Triclinic Sn2GeTeSe3 from first principles

This crystal was built from Sn2GeTe4 (C2/m) by replacing 75% of the Te by Se in an ordered pattern, then rearranging the Se and Te atoms into a pattern of space group P1.

The geometry is from r2SCAN (our DFT code, 500 eV cutoff). Single-point runs followed with the hybrid HSE06 (our DFT code). Values from PBEsol (our DFT code) follow a separate relaxation.

Computing times, on virtual CPUs of a shared AMD EPYC server
Method | k-points | One run
r2SCAN (our DFT code) | 5×5×5 | 4.6 min on 2 CPUs
r2SCAN (VASP) | 5×5×5 | not given
PBEsol (our DFT code) | 5×5×5 | 2.7 min on 2 CPUs
r2SCAN+SOC (our DFT code) | 5×5×5 | 2.7 min on 8 CPUs
HSE06 (our DFT code) | 5×5×5 | 2.8 min on 12 CPUs
One run is the wall time to compute the 14-atom cell from scratch, at fixed geometry with those k-points, plus any analysis of its bands, orbitals and charges, which differs between methods.

HSE06 tends to make a metal's bands too wide and its moments too large, so a GGA is often nearer to measurement. The density of states is a broadened average over interpolated bands, and can be 20% or more from the value at the Fermi level itself. The k-mesh alone can make changes of about 3% in the density of states, so its trend here is hardly resolved.

Triclinic, P1 (No. 1), with a = 7.957 Å, b = 7.995 Å, c = 8.089 Å, α = 104.1°, β = 105.6°, γ = 118.6°
Ge (0.024, 0.036, 0.997), (0.482, 0.463, 0.447)
Sn (0.261, 0.746, 0.992), (0.775, 0.248, 0.515), (0.235, 0.751, 0.510), (0.723, 0.247, 0.010)
Se (0.283, 0.032, 0.836), (0.778, 0.528, 0.338), (0.212, 0.473, 0.672), (0.201, 0.440, 0.159), (0.716, 0.973, 0.690), (0.302, 0.066, 0.323)
Te (0.729, 0.948, 0.177), (0.780, 0.549, 0.835)

Method | Formation energy (eV/atom) | Volume per atom (Å³) | Density of states within 0.4 eV of E_F (states/eV per atom)
r2SCAN | −0.251 | 27.91 | 0.33
HSE06 | n/a | n/a | 0.29
PBEsol | −0.271 | 26.55 | 0.35

It has no band gap in r2SCAN. It has none in HSE06 either.

At 0 K, the machine-learned potential PET-OMat-S finds no imaginary vibration at the zone centre.